Trigonal AuCu3Sn2Bi2 from first principles

The starting structure is that of SnCu (P6_3/mmc), with 1/2 of the Sn replaced by Bi and 1/4 of the Cu replaced by Au in one ordered arrangement.

The geometry is from r2SCAN (VASP, 500 eV cutoff) under symmetry constraints. Values from PBEsol (GPAW) and the machine-learned potential MACE-MPA-0 follow a separate relaxation.

Computing times, on virtual CPUs of a shared Intel Xeon server
Method | k-points | One run
r2SCAN (VASP) | 10×10×4 | not given
PBEsol (GPAW) | 10×10×4 | 93 s on 6 CPUs
SCAN (VASP) | 10×10×4 | not given
MACE-MPA-0 | n/a | under 1 s on 1 CPU
One run is the wall time to compute the 8-atom cell from scratch, at fixed geometry with those k-points, plus any analysis of its bands, orbitals and charges, which differs between methods.

The density of states is a broadened average over interpolated bands, and can be 20% or more from the value at the Fermi level itself.

The crystal is trigonal (P3m1). Its primitive cell in POSCAR format:
AuCu3Sn2Bi2
1.0
2.1604 -3.7419 0
-4.3208 0 0
0 0 -10.4399
Cu Sn Au Bi
3 2 1 2
Direct
0 0 0.0093
0 0 0.4904
0 0 0.2567
0.6667 0.3333 0.606
0.3333 0.6667 0.3763
0 0 0.7408
0.3333 0.6667 0.886
0.6667 0.3333 0.1345

Property | r2SCAN | PBEsol | MACE-MPA-0
Formation energy (eV/atom) | 0.042 | −0.029 | −0.003
Bulk modulus (GPa) | n/a | n/a | 66
Density of states within 0.4 eV of E_F (states/eV per atom) | 0.38 | 0.39 | n/a

At 0 K, MACE-MPA-0 finds no imaginary vibration in a supercell of 32 atoms. In r2SCAN it is unstable against its elements.